Computed properties of Cu2Ga2S3Se (Cm)

Cu2Ga2S3Se was built from In2Ga2S3Se (Cm; itself made from GaS by substitution) by replacing In by Cu.

Method
r2SCAN+rVV10: meta-GGA DFT (our DFT code), gave the structure
HSE06: hybrid DFT (our DFT code), at the r2SCAN+rVV10 geometry
rVV10: plane-wave DFT (our DFT code), relaxed for itself

Computing times, on virtual CPUs of a shared AMD EPYC server
Method | k-points | One run
r2SCAN+rVV10 (our DFT code) | 10×6×10 | 2.1 min on 2 CPUs
rVV10 (our DFT code) | 10×6×10 | 2.7 min on 1 CPU
r2SCAN (our DFT code) | 10×6×10 | 2.4 min on 1 CPU
MS-B86bl (VASP) | 10×6×10 | not given
HSE06 (our DFT code) | 6×3×6 | 92 s on 2 CPUs
HSE12s (our DFT code) | 6×3×6 | 82 s on 2 CPUs
One run is the wall time to compute the 8-atom cell from scratch, at fixed geometry with those k-points, plus any analysis of its bands, orbitals and charges, which differs between methods.

An atom moved by 1.0 Å as the cell relaxed, so its bonds may not be those that it was built with. The cell's proportions changed by 38% as it relaxed. A machine-learned potential finds that this structure, once disturbed, distorts and gains at least 97 meV per atom. The formation energy's elemental references include the S8 molecule.

Properties
Method | Band gap (eV) | Formation energy (eV/atom) | Volume per atom (Å³) | Harmonic-mean electron mass (m_e)
r2SCAN+rVV10 | 0.50 | −0.539 | 18.39 | 0.100
HSE06 | 1.23 | n/a | n/a | n/a
rVV10 | 0.00 | −0.450 | 19.75 | n/a

In r2SCAN+rVV10 the gap is indirect; the valence edge is mainly S p and Cu d.

Stability
At 0 K, r2SCAN+rVV10 finds it unstable, with imaginary vibration at the zone centre (down to 36i cm⁻¹).

Structure
The crystal is monoclinic (Cm). Its primitive cell in JSON:
{"lattice_angstrom": [[-3.7206, 0.0, 0.0], [0.0, -6.6976, 0.2485], [1.8603, 0.7748, 5.8749]], "species": ["S", "S", "S", "Ga", "Ga", "Se", "Cu", "Cu"], "fractional": [[0.3662, 0.1115, 0.7324], [0.8838, 0.6334, 0.7676], [0.6117, 0.873, 0.2234], [0.9528, 0.9668, 0.9057], [0.5444, 0.545, 0.0888], [0.1335, 0.3848, 0.267], [0.3415, 0.4515, 0.683], [0.1661, 0.0341, 0.3322]]}